Relaxed structures: GeTe

Biaxial strain was applied to GeTe in the (001) plane. Positive strain is tensile. The atoms and the rest of the lattice relaxed, so that the only stress is the imposed one.

GeTe (Pnma), +1% biaxial strain in the (001) plane, relaxed in rVV10:
{"group": "Pnma", "cell": {"a": 12.439, "b": 4.323, "c": 4.397}, "sites": [["Ge", "4c", 0.1398, 0.25, 0.3038], ["Te", "4c", 0.1273, 0.75, 0.7427]]}

GeTe (Pnma), +2% biaxial strain in the (001) plane, relaxed in rVV10:
{"group": "Pnma", "cell": {"a": 12.562, "b": 4.366, "c": 4.375}, "sites": [["Ge", "4c", 0.1426, 0.25, 0.3023], ["Te", "4c", 0.1281, 0.75, 0.7415]]}

GeTe (Pnma), +3% biaxial strain in the (001) plane, relaxed in r2SCAN+rVV10:
{"group": "Pnma", "cell": {"a": 12.4, "b": 4.307, "c": 4.247}, "sites": [["Ge", "4c", 0.1464, 0.25, 0.3017], ["Te", "4c", 0.1296, 0.75, 0.7427]]}

GeTe (Pnma), +3% biaxial strain in the (001) plane, relaxed in rVV10:
{"group": "Pnma", "cell": {"a": 12.685, "b": 4.408, "c": 4.353}, "sites": [["Ge", "4c", 0.1449, 0.25, 0.3002], ["Te", "4c", 0.129, 0.75, 0.7397]]}

GeTe (Pnma), +3% biaxial strain in the (001) plane, other dimensions held, relaxed in r2SCAN+rVV10:
{"group": "Pnma", "cell": {"a": 12.4, "b": 4.307, "c": 4.295}, "sites": [["Ge", "4c", 0.1462, 0.25, 0.3048], ["Te", "4c", 0.1301, 0.75, 0.7403]]}

GeTe (Pnma), +3% biaxial strain in the (001) plane, other dimensions held, relaxed in rVV10:
{"group": "Pnma", "cell": {"a": 12.685, "b": 4.408, "c": 4.421}, "sites": [["Ge", "4c", 0.1445, 0.25, 0.3043], ["Te", "4c", 0.1297, 0.75, 0.7362]]}
